Relaxed structures from a DFT study of Au on Al's site in Al2O3 (R-3c); Au relaxed off the site

They can include metastable forms, forms that only their symmetry keeps from distorting, and reference structures, such as a clean host or a free molecule. Many lattices were held, and may come from another functional.

A supercell with the defect (31 Al, 1 Au and 48 O atoms, charge -2), relaxed in r2SCAN:
80
Lattice="-4.7539 -8.2341 0 -9.5079 0 0 -4.7539 -2.7447 -8.6536" pbc="T T T"
Al -14.261 -8.234 -8.417
Al -9.52 -8.188 -8.419
Al -7.165 -4.15 -8.419
Al -11.841 -4.129 -8.418
O -13.435 -9.565 -7.569
O -8.375 -9.252 -7.589
O -15.827 -8.285 -7.567
O -11.162 -8.348 -7.571
O -13.523 -6.852 -7.568
O -8.762 -6.706 -7.581
O -10.937 -5.526 -7.58
O -6.204 -5.492 -7.571
O -13.335 -4.586 -7.588
O -8.825 -4.233 -7.58
O -11.158 -2.625 -7.57
O -6.813 -2.626 -7.59
Au -4.753 -2.74 -7.413
Al -11.905 -6.873 -6.729
Al -7.11 -6.874 -6.728
Al -9.507 -2.722 -6.729
Al -9.508 -5.489 -6.257
Al -16.68 -9.629 -6.223
Al -11.844 -9.632 -6.224
Al -14.26 -5.442 -6.224
O -14.995 -9.715 -5.391
O -12.614 -8.132 -5.391
O -7.844 -8.101 -5.378
O -15.176 -6.859 -5.391
O -10.423 -6.858 -5.406
O -12.601 -5.626 -5.378
O -7.865 -5.6 -5.406
O -10.235 -4.013 -5.406
O -8.078 -2.744 -5.378
O -10.324 -9.639 -5.272
O -5.507 -4.123 -5.273
O -12.692 -2.708 -5.272
Al -14.262 -8.234 -4.567
Al -9.51 -8.231 -4.556
Al -11.881 -4.118 -4.556
Al -7.133 -4.121 -4.556
Al -4.754 -2.745 -4.266
Al -11.888 -6.864 -4.086
Al -7.128 -6.863 -4.086
Al -9.508 -2.741 -4.086
O -8.787 -6.961 -3.254
O -11.143 -5.377 -3.254
O -8.594 -4.13 -3.254
O -10.983 -8.2 -3.195
O -6.206 -8.236 -3.236
O -13.537 -6.975 -3.235
O -6.424 -5.41 -3.195
O -3.821 -4.107 -3.243
O -11.117 -2.857 -3.194
O -6.4 -2.871 -3.242
O -8.781 -1.255 -3.235
O -4.041 -1.254 -3.243
Al -9.508 -5.49 -2.405
Al -4.74 -5.474 -2.419
Al -7.124 -1.393 -2.419
Al -2.398 -1.368 -2.419
Al -14.262 -8.234 -1.893
Al -9.524 -8.241 -1.945
Al -11.883 -4.101 -1.945
Al -7.118 -4.127 -1.945
O -12.595 -8.339 -1.072
O -7.887 -8.347 -1.141
O -10.235 -6.746 -1.097
O -5.498 -6.74 -1.074
O -12.792 -5.466 -1.141
O -8.057 -5.492 -1.097
O -10.232 -4.233 -1.096
O -5.477 -4.225 -1.079
O -7.846 -2.658 -1.141
O -3.112 -2.632 -1.079
O -10.431 -1.392 -1.072
O -5.674 -1.379 -1.079
Al -7.195 -6.87 -0.232
Al -11.859 -6.802 -0.232
Al -9.469 -2.797 -0.231
Al -4.754 -2.745 -0.234

A supercell with the defect (63 Al, 1 Au and 96 O atoms, charge -2), relaxed in r2SCAN:
160
Lattice="9.5079 -5.4894 -4.3268 0 10.9788 -4.3268 9.5079 5.4894 4.3268" pbc="T T T"
Au 9.508 5.489 -7.417
Al 9.504 2.802 -6.217
Al 7.183 6.837 -6.218
Al 11.837 6.829 -6.218
O 8.78 -1.467 -5.413
O 8.581 1.367 -5.409
O 11.173 2.61 -5.387
O 6.181 5.488 -5.387
O 13.542 6.748 -5.409
O 15.897 8.338 -5.413
O 6.401 8.354 -5.409
O 11.17 8.371 -5.387
O 3.847 9.598 -5.413
O 8.752 4.115 -5.263
O 11.077 5.523 -5.263
O 8.695 6.831 -5.263
Al 9.515 0.022 -4.572
Al 4.77 8.217 -4.572
Al 14.24 8.229 -4.572
Al 7.127 4.113 -4.546
Al 11.891 4.116 -4.546
Al 9.506 8.24 -4.546
Al 9.508 5.49 -4.251
Al 9.495 -2.694 -4.091
Al 7.132 1.374 -4.083
Al 11.887 1.375 -4.095
Al 4.755 5.486 -4.095
Al 14.26 5.489 -4.083
Al 2.427 9.592 -4.091
Al 7.132 9.605 -4.083
Al 11.881 9.607 -4.095
Al 16.601 9.57 -4.091
O 10.654 -3.758 -3.266
O 10.234 -1.203 -3.256
O 12.808 0.003 -3.253
O 3.106 5.375 -3.253
O 3.348 8.207 -3.256
O 0.926 9.121 -3.266
O 14.941 9.465 -3.256
O 12.609 11.091 -3.253
O 16.944 11.106 -3.266
O 7.847 -2.849 -3.248
O 5.478 -1.242 -3.248
O 8.043 0 -3.243
O 5.479 1.264 -3.247
O 10.232 1.282 -3.247
O 7.829 2.824 -3.189
O 12.621 2.852 -3.243
O 5.667 4.112 -3.243
O 10.443 4.122 -3.221
O 15.182 4.113 -3.247
O 7.856 5.363 -3.221
O 12.656 5.369 -3.189
O 17.353 5.365 -3.248
O 5.502 6.966 -3.247
O 10.224 6.983 -3.221
O 14.994 6.966 -3.243
O 12.789 8.22 -3.247
O 17.56 8.22 -3.248
O 8.039 8.276 -3.189
O 5.487 9.503 -3.243
O 10.236 9.504 -3.243
O 3.117 11.097 -3.248
O 7.863 11.091 -3.247
O 5.694 12.345 -3.248
Al 7.128 -1.38 -2.397
Al 11.891 -1.395 -2.419
Al 4.756 2.748 -2.407
Al 14.258 2.745 -2.407
Al 9.507 2.768 -2.415
Al 11.866 6.849 -2.415
Al 2.354 6.867 -2.419
Al 7.151 6.851 -2.415
Al 16.647 6.863 -2.397
Al 4.749 10.986 -2.397
Al 9.51 10.975 -2.407
Al 14.278 10.996 -2.419
Al 4.755 0.001 -1.929
Al 9.511 0.01 -1.93
Al 14.246 0.002 -1.945
Al 2.387 4.13 -1.945
Al 7.143 4.123 -1.925
Al 11.874 4.124 -1.925
Al 16.638 4.118 -1.929
Al 4.761 8.226 -1.93
Al 9.508 8.221 -1.925
Al 14.252 8.232 -1.93
Al 7.131 12.35 -1.929
Al 11.891 12.337 -1.945
O 8.588 -1.355 -1.075
O 13.342 -1.36 -1.079
O 1.677 -0.099 -1.08
O 6.401 -0.106 -1.083
O 11.158 -0.101 -1.09
O 15.881 -0.111 -1.142
O 4.047 1.491 -1.093
O 8.785 1.484 -1.076
O 13.517 1.491 -1.108
O 18.263 1.502 -1.08
O 6.22 2.748 -1.074
O 10.962 2.748 -1.078
O 1.471 2.771 -1.142
O 15.702 2.759 -1.093
O 4.041 4.017 -1.108
O 8.781 4.007 -1.064
O 13.526 4.013 -1.074
O 1.659 5.594 -1.079
O 6.407 5.601 -1.078
O 11.156 5.601 -1.064
O 15.907 5.597 -1.083
O 3.841 6.856 -1.09
O 8.587 6.861 -1.064
O 13.338 6.866 -1.076
O 6.401 8.118 -1.076
O 11.155 8.119 -1.078
O 15.895 8.115 -1.075
O 4.04 9.708 -1.075
O 8.778 9.707 -1.074
O 13.525 9.714 -1.09
O 6.216 10.978 -1.083
O 10.966 10.961 -1.108
O 8.776 12.219 -1.093
O 13.523 12.235 -1.079
O 11.172 13.809 -1.142
O 8.583 15.066 -1.08
Al 11.881 1.373 -0.253
Al 4.756 5.493 -0.253
Al 11.887 9.603 -0.253
Al 2.42 1.442 -0.231
Al 7.142 1.368 -0.242
Al 16.558 1.375 -0.231
Al 9.508 5.49 -0.224
Al 14.26 5.501 -0.242
Al 7.121 9.599 -0.242
Al 9.546 13.652 -0.231
Al 9.51 2.746 0.238
Al 4.805 2.761 0.234
Al 14.222 2.78 0.234
Al 7.131 6.86 0.238
Al 11.883 6.863 0.238
Al 9.497 10.927 0.233
O 10.421 1.363 1.067
O 15.065 1.453 1.082
O 7.861 2.636 1.084
O 12.587 2.645 1.058
O 3.234 2.695 1.082
O 5.505 4.245 1.058
O 10.229 4.23 1.089
O 8.057 5.495 1.089
O 12.803 5.49 1.084
O 10.238 6.744 1.089
O 5.478 6.762 1.068
O 7.86 8.343 1.084
O 12.625 8.343 1.067
O 10.432 9.578 1.058
O 10.225 12.32 1.082
Al 7.131 4.129 1.924
Al 11.874 4.111 1.924
Al 9.518 8.228 1.924
Al 9.508 5.489 2.444

A supercell with the defect (31 Al, 1 Au and 48 O atoms, charge -2), relaxed in HSE06:
80
Lattice="-4.7509 -8.2288 0 -9.5018 0 0 -4.7509 -2.7429 -8.6486" pbc="T T T"
Al -14.252 -8.228 -8.412
Al -9.514 -8.182 -8.416
Al -11.833 -4.126 -8.415
Al -7.16 -4.147 -8.416
O -13.425 -9.559 -7.567
O -8.371 -9.249 -7.59
O -15.817 -8.28 -7.565
O -11.154 -8.342 -7.569
O -13.515 -6.846 -7.566
O -8.756 -6.701 -7.579
O -10.93 -5.522 -7.579
O -6.2 -5.488 -7.569
O -13.33 -4.58 -7.589
O -8.82 -4.23 -7.578
O -11.151 -2.624 -7.568
O -6.805 -2.623 -7.591
Au -4.75 -2.738 -7.408
Al -11.898 -6.868 -6.729
Al -7.106 -6.87 -6.729
Al -9.501 -2.719 -6.729
Al -9.502 -5.486 -6.255
Al -16.67 -9.623 -6.223
Al -11.836 -9.625 -6.223
Al -14.251 -5.438 -6.223
O -14.986 -9.709 -5.39
O -12.606 -8.126 -5.391
O -7.84 -8.096 -5.378
O -15.166 -6.854 -5.39
O -10.417 -6.853 -5.405
O -12.593 -5.622 -5.378
O -7.859 -5.597 -5.405
O -10.228 -4.01 -5.406
O -8.073 -2.742 -5.378
O -10.317 -9.633 -5.272
O -5.503 -4.12 -5.272
O -12.684 -2.706 -5.272
Al -14.253 -8.229 -4.569
Al -9.504 -8.225 -4.557
Al -11.873 -4.114 -4.557
Al -7.128 -4.119 -4.557
Al -4.751 -2.743 -4.267
Al -11.88 -6.859 -4.086
Al -7.124 -6.859 -4.086
Al -9.502 -2.739 -4.086
O -8.782 -6.956 -3.255
O -11.136 -5.372 -3.255
O -8.588 -4.127 -3.255
O -10.977 -8.195 -3.195
O -6.202 -8.231 -3.236
O -13.529 -6.971 -3.236
O -6.419 -5.407 -3.195
O -3.818 -4.104 -3.243
O -11.109 -2.854 -3.194
O -6.396 -2.87 -3.243
O -8.775 -1.253 -3.236
O -4.039 -1.253 -3.243
Al -9.502 -5.486 -2.407
Al -4.735 -5.47 -2.422
Al -7.12 -1.393 -2.421
Al -2.397 -1.366 -2.422
Al -14.253 -8.229 -1.895
Al -9.518 -8.236 -1.946
Al -11.875 -4.097 -1.946
Al -7.113 -4.124 -1.946
O -12.589 -8.334 -1.073
O -7.882 -8.342 -1.143
O -10.229 -6.742 -1.099
O -5.493 -6.737 -1.074
O -12.784 -5.461 -1.143
O -8.051 -5.488 -1.099
O -10.225 -4.23 -1.098
O -5.472 -4.223 -1.081
O -7.841 -2.656 -1.144
O -3.11 -2.63 -1.081
O -10.424 -1.388 -1.073
O -5.671 -1.378 -1.08
Al -7.191 -6.866 -0.236
Al -11.853 -6.797 -0.235
Al -9.462 -2.794 -0.235
Al -4.751 -2.743 -0.238

A supercell with the defect (31 Al, 1 Au and 48 O atoms, charge -2), relaxed in PBEsol:
80
Lattice="-4.7727 -8.2666 0 -9.5455 0 0 -4.7727 -2.7555 -8.6721" pbc="T T T"
Al -14.317 -8.266 -8.434
Al -9.561 -8.224 -8.437
Al -7.188 -4.167 -8.437
Al -11.889 -4.14 -8.436
O -13.48 -9.603 -7.586
O -8.411 -9.295 -7.603
O -11.21 -8.38 -7.59
O -15.892 -8.324 -7.584
O -13.581 -6.871 -7.585
O -8.799 -6.733 -7.599
O -10.98 -5.544 -7.599
O -6.228 -5.517 -7.591
O -13.394 -4.596 -7.602
O -8.858 -4.25 -7.599
O -11.2 -2.633 -7.59
O -6.832 -2.636 -7.605
Au -4.772 -2.748 -7.452
Al -11.953 -6.897 -6.748
Al -7.141 -6.904 -6.748
Al -9.541 -2.733 -6.748
Al -9.545 -5.511 -6.27
Al -16.745 -9.67 -6.236
Al -11.888 -9.668 -6.237
Al -14.32 -5.462 -6.237
O -15.053 -9.756 -5.404
O -12.662 -8.162 -5.405
O -7.874 -8.133 -5.392
O -15.238 -6.886 -5.404
O -10.467 -6.884 -5.42
O -12.651 -5.65 -5.392
O -7.895 -5.625 -5.42
O -10.274 -4.027 -5.421
O -8.111 -2.753 -5.392
O -10.361 -9.679 -5.29
O -5.529 -4.135 -5.29
O -12.745 -2.721 -5.289
Al -14.318 -8.267 -4.58
Al -9.547 -8.263 -4.571
Al -11.927 -4.134 -4.571
Al -7.161 -4.138 -4.571
Al -4.773 -2.756 -4.281
Al -11.935 -6.891 -4.094
Al -7.156 -6.891 -4.094
Al -9.545 -2.751 -4.094
O -8.822 -6.989 -3.262
O -11.189 -5.396 -3.263
O -8.626 -4.145 -3.263
O -3.835 -4.122 -3.253
O -6.424 -2.883 -3.253
O -4.058 -1.259 -3.253
O -6.228 -8.269 -3.244
O -11.023 -8.231 -3.205
O -13.592 -7.004 -3.244
O -6.452 -5.429 -3.205
O -11.161 -2.872 -3.204
O -8.817 -1.257 -3.244
Al -9.545 -5.511 -2.415
Al -4.76 -5.494 -2.432
Al -7.151 -1.397 -2.432
Al -2.407 -1.375 -2.432
Al -14.319 -8.267 -1.891
Al -9.559 -8.274 -1.948
Al -11.931 -4.118 -1.948
Al -7.147 -4.141 -1.948
O -12.639 -8.372 -1.081
O -7.914 -8.383 -1.143
O -10.273 -6.772 -1.101
O -5.523 -6.761 -1.083
O -12.847 -5.489 -1.143
O -8.091 -5.511 -1.1
O -10.272 -4.253 -1.1
O -5.498 -4.242 -1.085
O -7.877 -2.663 -1.144
O -3.124 -2.642 -1.085
O -10.476 -1.402 -1.081
O -5.697 -1.384 -1.084
Al -7.222 -6.896 -0.238
Al -11.906 -6.831 -0.237
Al -9.508 -2.806 -0.236
Al -4.773 -2.755 -0.241
